Computed properties of SrPtSn2Ge (I4mm)

This crystal was modelled from SrNiSn2Ge (I4mm) by replacing Ni by Pt.

r2SCAN: meta-GGA DFT (our DFT code), gave the structure
HSE06: hybrid DFT (our DFT code), relaxed for itself
PBEsol: plane-wave DFT (our DFT code), relaxed for itself
RPA@r2SCAN: random-phase approximation (VASP), at the r2SCAN geometry

Computing times, on virtual CPUs of a shared Intel Xeon server
Method | k-points | One run
r2SCAN (our DFT code) | 9×9×9 | 2 min on 1 CPU
PBEsol (our DFT code) | 9×9×9 | 91 s on 1 CPU
r2SCAN+rVV10 (our DFT code) | 9×9×9 | 55 s on 1 CPU
HSE06 (our DFT code) | 7×7×7 | 1.7 min on 4 CPUs
HISS (our DFT code) | 7×7×7 | 98 s on 4 CPUs
RPA@r2SCAN (VASP) | n/a | not given
One run is the wall time to compute the 5-atom cell from scratch, at fixed geometry with those k-points, plus any analysis of its bands, orbitals and charges, which differs between methods. The RPA's time for a cell covers about twenty starts of its program, on the primitive cell and several k-meshes, which count as one run.

The RPA's numerical error is about 5 meV per atom in a crystal with a clear gap and 15 in one without, or at times three times that, so it doesn't resolve smaller differences. HSE06 tends to make a metal's bands too wide and its moments too large, so a GGA is often nearer to measurement. The density of states is a broadened average over interpolated bands, and can be 20% or more from the value at the Fermi level itself.

The crystal is tetragonal (I4mm). Its primitive cell in POSCAR format:
SrPtSn2Ge
1.0
-4.7188 0 0
0 4.7188 0
2.3594 -2.3594 -5.4313
Pt Ge Sr Sn
1 1 1 2
Direct
0.6398 0.6398 0.2797
0.4167 0.4167 0.8334
0.0007 0.0007 0.0014
0.7575 0.2575 0.5151
0.2575 0.7575 0.5151

Property | r2SCAN | HSE06 | PBEsol | RPA@r2SCAN
Formation energy (eV/atom) | −0.658 | −0.670 | −0.664 | −0.622
Volume per atom (Å³) | 24.19 | 24.08 | 23.73 | n/a
Bulk modulus (GPa) | 75 | 75 | 76 | n/a
Density of states at E_F (states/eV per atom) | 0.26 | 0.22 | 0.27 | n/a
Shear modulus (GPa) | 32 | 36 | 30 | n/a
Debye temperature from elasticity (K) | 227 | 241 | 221 | n/a
Highest phonon at Γ (cm⁻¹) | n/a | 225 | 228 | n/a

It has no band gap in r2SCAN. It has none in HSE06 or HISS either.

At 0 K, PBEsol finds no imaginary vibration at the zone centre.